Relaxed structures: CdZnSn2Sb4

In CdZnSn2Sb4 at 4.5 GPa, every Cd atom was replaced by Mg, Cu, Hg or Pb. Each began in the structure of CdZnSn2Sb4, and the atoms and the lattice relaxed at 4.5 GPa within its symmetry.

CdZnSn2Sb4 (I-4), at 4.5 GPa, relaxed in GAM (VASP):
{"group": "I-4", "cell": {"a": 6.398, "c": 12.771}, "sites": [["Cd", "2a", 0, 0, 0], ["Sb", "8g", 0.2374, 0.739, 0.8706], ["Sn", "2b", 0, 0, 0.5], ["Sn", "2c", 0, 0.5, 0.25], ["Zn", "2d", 0, 0.5, 0.75]]}

MgZnSn2Sb4 (I-4), at 4.5 GPa, relaxed in r2SCAN (our DFT code):
{"group": "I-4", "cell": {"a": 6.239, "c": 12.516}, "sites": [["Mg", "2a", 0, 0, 0], ["Sb", "8g", 0.233, 0.7401, 0.8709], ["Sn", "2b", 0, 0, 0.5], ["Sn", "2c", 0, 0.5, 0.25], ["Zn", "2d", 0, 0.5, 0.75]]}

MgZnSn2Sb4 (I-4), at 4.5 GPa, relaxed in PBEsol (our DFT code):
{"group": "I-4", "cell": {"a": 6.2, "c": 12.472}, "sites": [["Mg", "2a", 0, 0, 0], ["Sb", "8g", 0.2317, 0.7395, 0.8707], ["Sn", "2b", 0, 0, 0.5], ["Sn", "2c", 0, 0.5, 0.25], ["Zn", "2d", 0, 0.5, 0.75]]}

MgZnSn2Sb4 (I-4), at 4.5 GPa, relaxed in GAM (VASP):
{"group": "I-4", "cell": {"a": 6.361, "c": 12.742}, "sites": [["Mg", "2a", 0, 0, 0], ["Sb", "8g", 0.2342, 0.7424, 0.8719], ["Sn", "2b", 0, 0, 0.5], ["Sn", "2c", 0, 0.5, 0.25], ["Zn", "2d", 0, 0.5, 0.75]]}

MgZnSn2Sb4 (I-4), at 4.5 GPa, relaxed in HSE06 (our DFT code):
{"group": "I-4", "cell": {"a": 6.244, "c": 12.496}, "sites": [["Mg", "2a", 0, 0, 0], ["Sb", "8g", 0.2353, 0.741, 0.8713], ["Sn", "2b", 0, 0, 0.5], ["Sn", "2c", 0, 0.5, 0.25], ["Zn", "2d", 0, 0.5, 0.75]]}

CuZnSn2Sb4 (I-4), at 4.5 GPa, relaxed in r2SCAN (our DFT code):
{"group": "I-4", "cell": {"a": 6.066, "c": 12.298}, "sites": [["Cu", "2a", 0, 0, 0], ["Sb", "8g", 0.2121, 0.7573, 0.8781], ["Sn", "2b", 0, 0, 0.5], ["Sn", "2c", 0, 0.5, 0.25], ["Zn", "2d", 0, 0.5, 0.75]]}

CuZnSn2Sb4 (I-4), at 4.5 GPa, relaxed in PBEsol (our DFT code):
{"group": "I-4", "cell": {"a": 6.025, "c": 12.254}, "sites": [["Cu", "2a", 0, 0, 0], ["Sb", "8g", 0.2102, 0.7573, 0.8781], ["Sn", "2b", 0, 0, 0.5], ["Sn", "2c", 0, 0.5, 0.25], ["Zn", "2d", 0, 0.5, 0.75]]}

CuZnSn2Sb4 (I-4), at 4.5 GPa, relaxed in GAM (VASP):
{"group": "I-4", "cell": {"a": 6.211, "c": 12.577}, "sites": [["Cu", "2a", 0, 0, 0], ["Sb", "8g", 0.2166, 0.7574, 0.8781], ["Sn", "2b", 0, 0, 0.5], ["Sn", "2c", 0, 0.5, 0.25], ["Zn", "2d", 0, 0.5, 0.75]]}

CuZnSn2Sb4 (I-4), at 4.5 GPa, relaxed in HSE06 (our DFT code):
{"group": "I-4", "cell": {"a": 6.065, "c": 12.334}, "sites": [["Cu", "2a", 0, 0, 0], ["Sb", "8g", 0.2152, 0.7574, 0.8781], ["Sn", "2b", 0, 0, 0.5], ["Sn", "2c", 0, 0.5, 0.25], ["Zn", "2d", 0, 0.5, 0.75]]}

HgZnSn2Sb4 (I-4), at 4.5 GPa, relaxed in r2SCAN (our DFT code):
{"group": "I-4", "cell": {"a": 6.257, "c": 12.505}, "sites": [["Hg", "2a", 0, 0, 0], ["Sb", "8g", 0.2335, 0.7386, 0.8704], ["Sn", "2b", 0, 0, 0.5], ["Sn", "2c", 0, 0.5, 0.25], ["Zn", "2d", 0, 0.5, 0.75]]}

HgZnSn2Sb4 (I-4), at 4.5 GPa, relaxed in PBEsol (our DFT code):
{"group": "I-4", "cell": {"a": 6.218, "c": 12.444}, "sites": [["Hg", "2a", 0, 0, 0], ["Sb", "8g", 0.2317, 0.7386, 0.8704], ["Sn", "2b", 0, 0, 0.5], ["Sn", "2c", 0, 0.5, 0.25], ["Zn", "2d", 0, 0.5, 0.75]]}

HgZnSn2Sb4 (I-4), at 4.5 GPa, relaxed in GAM (VASP):
{"group": "I-4", "cell": {"a": 6.402, "c": 12.776}, "sites": [["Hg", "2a", 0, 0, 0], ["Sb", "8g", 0.2372, 0.7389, 0.8705], ["Sn", "2b", 0, 0, 0.5], ["Sn", "2c", 0, 0.5, 0.25], ["Zn", "2d", 0, 0.5, 0.75]]}

HgZnSn2Sb4 (I-4), at 4.5 GPa, relaxed in HSE06 (our DFT code):
{"group": "I-4", "cell": {"a": 6.259, "c": 12.49}, "sites": [["Hg", "2a", 0, 0, 0], ["Sb", "8g", 0.2356, 0.7398, 0.8708], ["Sn", "2b", 0, 0, 0.5], ["Sn", "2c", 0, 0.5, 0.25], ["Zn", "2d", 0, 0.5, 0.75]]}

PbZnSn2Sb4 (I-4), at 4.5 GPa, relaxed in r2SCAN (our DFT code):
{"group": "I-4", "cell": {"a": 6.456, "c": 12.604}, "sites": [["Pb", "2a", 0, 0, 0], ["Sb", "8g", 0.221, 0.2513, 0.6367], ["Sn", "2b", 0, 0, 0.5], ["Sn", "2c", 0, 0.5, 0.25], ["Zn", "2d", 0, 0.5, 0.75]]}

PbZnSn2Sb4 (I-4), at 4.5 GPa, relaxed in PBEsol (our DFT code):
{"group": "I-4", "cell": {"a": 6.379, "c": 12.637}, "sites": [["Pb", "2a", 0, 0, 0], ["Sb", "8g", 0.2213, 0.2544, 0.6368], ["Sn", "2b", 0, 0, 0.5], ["Sn", "2c", 0, 0.5, 0.25], ["Zn", "2d", 0, 0.5, 0.75]]}

PbZnSn2Sb4 (I-4), at 4.5 GPa, relaxed in GAM (VASP):
{"group": "I-4", "cell": {"a": 6.579, "c": 12.969}, "sites": [["Pb", "2a", 0, 0, 0], ["Sb", "8g", 0.2237, 0.2499, 0.6354], ["Sn", "2b", 0, 0, 0.5], ["Sn", "2c", 0, 0.5, 0.25], ["Zn", "2d", 0, 0.5, 0.75]]}

PbZnSn2Sb4 (I-4), at 4.5 GPa, relaxed in HSE06 (our DFT code):
{"group": "I-4", "cell": {"a": 6.42, "c": 12.759}, "sites": [["Pb", "2a", 0, 0, 0], ["Sb", "8g", 0.2231, 0.248, 0.6365], ["Sn", "2b", 0, 0, 0.5], ["Sn", "2c", 0, 0.5, 0.25], ["Zn", "2d", 0, 0.5, 0.75]]}
